Relaxed structures: ZnCd3Se2Te2

In ZnCd3Se2Te2, one Cd atom in 12 (next to 4 Te) was replaced by Al or In. All runs used one cell of 32 atoms, in which the atoms and the lattice relaxed.

Al substituting for Cd (next to 4 Te) in ZnCd3Se2Te2 (P3m1), 1 in 12, relaxed in PBE (VASP):
{"group": "P3m1", "cell": {"a": 8.873, "c": 14.67}, "sites": [["Al", "1a", 0, 0, 0.7409], ["Cd", "1a", 0, 0, 0.2574], ["Cd", "1b", "1/3", "2/3", 0.0234], ["Cd", "3d", 0.0064, 0.5032, 0.7487], ["Cd", "3d", 0.3316, 0.1658, 0.0155], ["Cd", "3d", 0.5014, 0.0028, 0.2583], ["Se", "1a", 0, 0, 0.4415], ["Se", "1b", "1/3", "2/3", 0.2035], ["Se", "3d", 0.3317, 0.1659, 0.197], ["Se", "3d", 0.5011, 0.0022, 0.4432], ["Te", "1a", 0, 0, 0.9247], ["Te", "1b", "1/3", "2/3", 0.6651], ["Te", "3d", 0.0029, 0.5015, 0.9409], ["Te", "3d", 0.3204, 0.1602, 0.6725], ["Zn", "1b", "1/3", "2/3", 0.4794], ["Zn", "3d", 0.3312, 0.1656, 0.4809]]}

In substituting for Cd (next to 4 Te) in ZnCd3Se2Te2 (P3m1), 1 in 12, relaxed in PBE (VASP):
{"group": "P3m1", "cell": {"a": 8.911, "c": 14.739}, "sites": [["Cd", "1a", 0, 0, 0.2576], ["Cd", "1b", "1/3", "2/3", 0.0201], ["Cd", "3d", 0.0054, 0.5027, 0.7488], ["Cd", "3d", 0.3349, 0.1675, 0.0183], ["Cd", "3d", 0.5002, 0.0003, 0.2581], ["In", "1a", 0, 0, 0.7417], ["Se", "1a", 0, 0, 0.4412], ["Se", "1b", "1/3", "2/3", 0.2004], ["Se", "3d", 0.3331, 0.1665, 0.1991], ["Se", "3d", 0.5001, 0.0002, 0.4413], ["Te", "1a", 0, 0, 0.9391], ["Te", "1b", "1/3", "2/3", 0.6668], ["Te", "3d", 0.0011, 0.5006, 0.9408], ["Te", "3d", 0.3394, 0.1697, 0.6671], ["Zn", "1b", "1/3", "2/3", 0.4813], ["Zn", "3d", 0.3337, 0.1668, 0.4794]]}
